Tetragonal NpIr2Ge2 from first principles

This crystal was modelled from NpRh2Ge2 (I4/mmm) by replacing Rh by Ir.

The geometry is from PBEsol (our DFT code, 420 eV cutoff) under symmetry constraints. Single-point runs followed with the hybrid HSE06 (our DFT code).

Computing times, on virtual CPUs of a shared AMD EPYC server
Method | k-points | One run
PBEsol (our DFT code) | 10×10×10 | 1.7 min on 1 CPU
r2SCAN (our DFT code) | 10×10×10 | 61 s on 2 CPUs
r2SCAN+SOC (VASP) | 10×10×10 | not given
TASK (VASP) | 10×10×10 | not given
HSE06 (our DFT code) | 8×8×8 | 1.8 min on 16 CPUs
HISS (our DFT code) | 8×8×8 | 2.4 min on 16 CPUs
One run is the wall time to compute the 5-atom cell from scratch, at fixed geometry with those k-points, plus any analysis of its bands, orbitals and charges, which differs between methods.

In compounds of U, Np and Pu the orbital moment opposes the spin and is usually the larger, so a spin moment doesn't compare with a measured moment. Several 5f metals to which DFT gives moments, such as δ-Pu and UAl2, really have no magnetic order. Spin-orbit coupling is strong in a 5f shell, and a method leaves it out unless its name or settings say otherwise. Spin-orbit coupling splits 5f bands by about 1 eV, so the gaps, masses and densities of states of a method without it are rough. PBEsol: Without a Hubbard U, the 5f levels lie too near the Fermi level, and PBEsol's volumes for magnetic 5f compounds are typically 4 to 5% below the measured ones. HSE06: A partly filled 5f shell can settle in one of several states, which need not be the lowest, nor the same in every cell. HSE06 tends to make a metal's bands too wide and its moments too large, so a GGA is often nearer to measurement. The density of states is a broadened average over interpolated bands, and can be 20% or more from the value at the Fermi level itself. The spins were started parallel, and another order may lie lower.

Property | Method and value
Formation energy (eV/atom) | PBEsol gives −0.341
Spin moment per atom (μB) | PBEsol gives 0.81, HSE06 gives 0.83
Volume per atom (Å³) | PBEsol gives 17.26
Density of states at E_F (states/eV per atom) | PBEsol gives 1.88, HSE06 gives 0.30

It has no band gap in PBEsol, and the states at the Fermi level are mainly Np f. It has none in HSE06 or HISS either. r2SCAN in our DFT code disagrees on the formation energy, giving −0.677 eV/atom.

At 0 K, PBEsol finds no imaginary vibration at the zone centre, though the machine-learned potential SevenNet-l3i5 finds it unstable, with imaginary vibration in a supercell of 40 atoms (down to 64i cm⁻¹).

The crystal is tetragonal (I4/mmm). Its primitive cell in POSCAR format:
NpIr2Ge2
1.0
-2.8818 0 -2.8818
2.8818 0 -2.8818
-2.8818 -5.1948 0
Ge Ir Np
2 2 1
Direct
0.6191 0.3809 0.7618
0.3809 0.6191 0.2382
0.25 0.25 0.5
0.75 0.75 0.5
0 0 0